Computed properties of Pt2SnTe6 (P-3m1)

Pt2SnTe6 was built from Pt2SiTe6 (P-3m1; itself made from PtTe2 by substitution) by replacing Si by Sn.

Method
We optimised the atoms and lattice with plane-wave PBE+D3(BJ), keeping the symmetry.

Computing times, on virtual CPUs of a shared Intel Xeon (Granite Rapids) server
Method | k-points | One run
PBE+D3(BJ) | 9×9×2 | 95 s on 1 CPU
r2SCAN+rVV10+SOC | 9×9×2 | 6.4 min on 2 CPUs
One run is the wall time to compute the 9-atom cell from scratch, at fixed geometry with those k-points, plus any analysis of its bands, orbitals and charges, which differs between methods.

The density of states is a broadened average over interpolated bands, and can be 20% or more from the value at the Fermi level itself.

Properties
Property | PBE+D3(BJ)
Formation energy (eV/atom) | −0.313
Volume per atom (Å³) | 26.04
Density of states at E_F (states/eV per atom) | 0.45

It has no band gap in PBE+D3(BJ).

Structure
The crystal is trigonal (P-3m1). Its primitive cell in extended XYZ format, in Å:
9
Lattice="4.0895 0 0 -2.0447 3.5416 0 0 0 16.1823" pbc="T T T"
Sn 0 0 0
Te 2.045 1.181 14.344
Te 0 2.361 11.969
Te 2.045 1.181 4.213
Te 0 2.361 1.838
Te 2.045 1.181 9.288
Te 0 2.361 6.894
Pt 0 0 10.608
Pt 0 0 5.574